Relaxed structures: CuPN2

In CuPN2, one P atom in 10 was replaced by As, Sn or Sb. All runs used one cell of 40 atoms, in which the atoms and the lattice relaxed.

CuPN2 (I-42d), relaxed in r2SCAN+D3(BJ)-ATM:
{"group": "I-42d", "cell": {"a": 4.447, "c": 7.678}, "sites": [["Cu", "4a", 0, 0, 0], ["N", "8d", 0.1667, 0.75, 0.625], ["P", "4b", 0, 0, 0.5]]}

As substituting for P in CuPN2 (I-42d), 1 in 10, relaxed in r2SCAN:
{"group": "I-4", "cell": {"a": 10.006, "c": 7.757}, "sites": [["As", "2c", 0, 0.5, 0.25], ["Cu", "2b", 0, 0, 0.5], ["Cu", "2d", 0, 0.5, 0.75], ["Cu", "8g", 0.0989, 0.8022, 0.2481], ["Cu", "8g", 0.1019, 0.2998, 0.9984], ["N", "8g", 0.0143, 0.1325, 0.8748], ["N", "8g", 0.032, 0.6849, 0.6269], ["N", "8g", 0.0689, 0.6266, 0.1136], ["N", "8g", 0.0836, 0.1667, 0.3774], ["N", "8g", 0.2194, 0.7348, 0.8704], ["P", "2a", 0, 0, 0], ["P", "8g", 0.1009, 0.8012, 0.749], ["P", "8g", 0.1022, 0.2974, 0.5052]]}

As substituting for P in CuPN2 (I-42d), 1 in 10, relaxed in PBEsol:
{"group": "I-4", "cell": {"a": 9.906, "c": 7.832}, "sites": [["As", "2b", 0, 0, 0.5], ["Cu", "2a", 0, 0, 0], ["Cu", "2d", 0, 0.5, 0.75], ["Cu", "8g", 0.0992, 0.3024, 0.4982], ["Cu", "8g", 0.102, 0.8001, 0.2477], ["N", "8g", 0.0169, 0.6338, 0.1248], ["N", "8g", 0.0334, 0.1823, 0.8769], ["N", "8g", 0.0677, 0.1296, 0.3635], ["N", "8g", 0.0809, 0.6655, 0.627], ["N", "8g", 0.2219, 0.2362, 0.1208], ["P", "2c", 0, 0.5, 0.25], ["P", "8g", 0.1009, 0.3012, 0.9991], ["P", "8g", 0.1021, 0.7974, 0.755]]}

As substituting for P in CuPN2 (I-42d), 1 in 10, relaxed in r2SCAN+D3(BJ)-ATM:
{"group": "I-4", "cell": {"a": 9.976, "c": 7.743}, "sites": [["As", "2b", 0, 0, 0.5], ["Cu", "2a", 0, 0, 0], ["Cu", "2d", 0, 0.5, 0.75], ["Cu", "8g", 0.0988, 0.3023, 0.4982], ["Cu", "8g", 0.1019, 0.7998, 0.2482], ["N", "8g", 0.0145, 0.6327, 0.1248], ["N", "8g", 0.0322, 0.1846, 0.8769], ["N", "8g", 0.0687, 0.1269, 0.3637], ["N", "8g", 0.0833, 0.6665, 0.6274], ["N", "8g", 0.2197, 0.2349, 0.1204], ["P", "2c", 0, 0.5, 0.25], ["P", "8g", 0.1009, 0.3012, 0.999], ["P", "8g", 0.1022, 0.7974, 0.7552]]}

As substituting for P in CuPN2 (I-42d), 1 in 10, relaxed in HSE06:
{"group": "I-4", "cell": {"a": 10.064, "c": 7.698}, "sites": [["As", "2a", 0, 0, 0], ["Cu", "2b", 0, 0, 0.5], ["Cu", "2c", 0, 0.5, 0.25], ["Cu", "8g", 0.0986, 0.6978, 0.9982], ["Cu", "8g", 0.1018, 0.2006, 0.7479], ["N", "8g", 0.0125, 0.3684, 0.6247], ["N", "8g", 0.0312, 0.8135, 0.3768], ["N", "8g", 0.0696, 0.8755, 0.8641], ["N", "8g", 0.0854, 0.3326, 0.1277], ["N", "8g", 0.2177, 0.766, 0.6203], ["P", "2d", 0, 0.5, 0.75], ["P", "8g", 0.1008, 0.6989, 0.4989], ["P", "8g", 0.1022, 0.2025, 0.2552]]}

Sn substituting for P in CuPN2 (I-42d), 1 in 10, spin-polarized, relaxed in r2SCAN:
{"group": "I-4", "cell": {"a": 10.041, "c": 7.873}, "sites": [["Cu", "2b", 0, 0, 0.5], ["Cu", "2d", 0, 0.5, 0.75], ["Cu", "8g", 0.0953, 0.8019, 0.2425], ["Cu", "8g", 0.1035, 0.3019, 0.9986], ["N", "8g", 0.0103, 0.131, 0.8739], ["N", "8g", 0.03, 0.687, 0.6311], ["N", "8g", 0.0728, 0.6394, 0.0931], ["N", "8g", 0.0832, 0.1665, 0.3831], ["N", "8g", 0.2268, 0.7379, 0.8599], ["P", "2a", 0, 0, 0], ["P", "8g", 0.1029, 0.8036, 0.7467], ["P", "8g", 0.1071, 0.2954, 0.5137], ["Sn", "2c", 0, 0.5, 0.25]]}

Sn substituting for P in CuPN2 (I-42d), 1 in 10, spin-polarized, relaxed in PBEsol:
{"group": "I-4", "cell": {"a": 9.94, "c": 7.941}, "sites": [["Cu", "2a", 0, 0, 0], ["Cu", "2d", 0, 0.5, 0.75], ["Cu", "8g", 0.0961, 0.3031, 0.4932], ["Cu", "8g", 0.1039, 0.8014, 0.2455], ["N", "8g", 0.013, 0.6326, 0.1241], ["N", "8g", 0.0317, 0.1844, 0.8804], ["N", "8g", 0.0714, 0.1422, 0.3441], ["N", "8g", 0.0804, 0.6658, 0.6317], ["N", "8g", 0.2288, 0.239, 0.1114], ["P", "2c", 0, 0.5, 0.25], ["P", "8g", 0.103, 0.3035, 0.9971], ["P", "8g", 0.1068, 0.7956, 0.7626], ["Sn", "2b", 0, 0, 0.5]]}

Sn substituting for P in CuPN2 (I-42d), 1 in 10, spin-polarized, relaxed in r2SCAN+D3(BJ)-ATM:
{"group": "I-4", "cell": {"a": 10.01, "c": 7.859}, "sites": [["Cu", "2a", 0, 0, 0], ["Cu", "2d", 0, 0.5, 0.75], ["Cu", "8g", 0.0951, 0.3023, 0.4927], ["Cu", "8g", 0.1037, 0.8015, 0.248], ["N", "8g", 0.0106, 0.6313, 0.124], ["N", "8g", 0.0302, 0.1866, 0.8811], ["N", "8g", 0.0725, 0.1397, 0.3431], ["N", "8g", 0.0829, 0.6664, 0.633], ["N", "8g", 0.2271, 0.238, 0.11], ["P", "2c", 0, 0.5, 0.25], ["P", "8g", 0.1029, 0.3035, 0.9968], ["P", "8g", 0.1071, 0.7955, 0.7636], ["Sn", "2b", 0, 0, 0.5]]}

Sn substituting for P in CuPN2 (I-42d), 1 in 10, spin-polarized, relaxed in HSE06:
{"group": "I-4", "cell": {"a": 10.093, "c": 7.815}, "sites": [["Cu", "2b", 0, 0, 0.5], ["Cu", "2c", 0, 0.5, 0.25], ["Cu", "8g", 0.0941, 0.6972, 0.9915], ["Cu", "8g", 0.1043, 0.1998, 0.7493], ["N", "8g", 0.0085, 0.3702, 0.6236], ["N", "8g", 0.027, 0.8144, 0.3867], ["N", "8g", 0.0725, 0.8635, 0.8414], ["N", "8g", 0.0864, 0.3333, 0.1355], ["N", "8g", 0.2255, 0.7619, 0.6093], ["P", "2d", 0, 0.5, 0.75], ["P", "8g", 0.1031, 0.6959, 0.4976], ["P", "8g", 0.109, 0.2047, 0.2637], ["Sn", "2a", 0, 0, 0]]}

Sb substituting for P in CuPN2 (I-42d), 1 in 10, relaxed in r2SCAN:
{"group": "I-4", "cell": {"a": 10.043, "c": 7.854}, "sites": [["Cu", "2a", 0, 0, 0], ["Cu", "2d", 0, 0.5, 0.75], ["Cu", "8g", 0.0966, 0.3045, 0.4956], ["Cu", "8g", 0.104, 0.8007, 0.2487], ["N", "8g", 0.0113, 0.6316, 0.1247], ["N", "8g", 0.0303, 0.1868, 0.88], ["N", "8g", 0.0728, 0.137, 0.3481], ["N", "8g", 0.0835, 0.6666, 0.6308], ["N", "8g", 0.2242, 0.2372, 0.1132], ["P", "2c", 0, 0.5, 0.25], ["P", "8g", 0.102, 0.303, 0.9976], ["P", "8g", 0.1055, 0.794, 0.7627], ["Sb", "2b", 0, 0, 0.5]]}

Sb substituting for P in CuPN2 (I-42d), 1 in 10, relaxed in PBEsol:
{"group": "I-4", "cell": {"a": 9.942, "c": 7.926}, "sites": [["Cu", "2b", 0, 0, 0.5], ["Cu", "2c", 0, 0.5, 0.25], ["Cu", "8g", 0.0971, 0.6953, 0.996], ["Cu", "8g", 0.1043, 0.199, 0.7467], ["N", "8g", 0.0141, 0.367, 0.6248], ["N", "8g", 0.0319, 0.8158, 0.3796], ["N", "8g", 0.0717, 0.8598, 0.8483], ["N", "8g", 0.0806, 0.3344, 0.1299], ["N", "8g", 0.2264, 0.7615, 0.6142], ["P", "2d", 0, 0.5, 0.75], ["P", "8g", 0.1021, 0.697, 0.4979], ["P", "8g", 0.1053, 0.206, 0.2621], ["Sb", "2a", 0, 0, 0]]}

Sb substituting for P in CuPN2 (I-42d), 1 in 10, relaxed in r2SCAN+D3(BJ)-ATM:
{"group": "I-4", "cell": {"a": 10.012, "c": 7.84}, "sites": [["Cu", "2b", 0, 0, 0.5], ["Cu", "2c", 0, 0.5, 0.25], ["Cu", "8g", 0.0964, 0.6954, 0.9958], ["Cu", "8g", 0.1041, 0.1993, 0.7481], ["N", "8g", 0.0116, 0.3682, 0.6248], ["N", "8g", 0.0306, 0.8135, 0.38], ["N", "8g", 0.0727, 0.8627, 0.8481], ["N", "8g", 0.0832, 0.3335, 0.1307], ["N", "8g", 0.2245, 0.7627, 0.6132], ["P", "2d", 0, 0.5, 0.75], ["P", "8g", 0.1021, 0.697, 0.4976], ["P", "8g", 0.1055, 0.206, 0.2626], ["Sb", "2a", 0, 0, 0]]}

Sb substituting for P in CuPN2 (I-42d), 1 in 10, relaxed in HSE06:
{"group": "I-4", "cell": {"a": 10.1, "c": 7.795}, "sites": [["Cu", "2a", 0, 0, 0], ["Cu", "2d", 0, 0.5, 0.75], ["Cu", "8g", 0.0963, 0.3047, 0.4956], ["Cu", "8g", 0.1037, 0.7992, 0.2463], ["N", "8g", 0.0094, 0.6307, 0.1246], ["N", "8g", 0.0296, 0.1883, 0.8796], ["N", "8g", 0.0731, 0.1345, 0.349], ["N", "8g", 0.0853, 0.6673, 0.6311], ["N", "8g", 0.2225, 0.2362, 0.113], ["P", "2c", 0, 0.5, 0.25], ["P", "8g", 0.1022, 0.3027, 0.9973], ["P", "8g", 0.1055, 0.7942, 0.7624], ["Sb", "2b", 0, 0, 0.5]]}
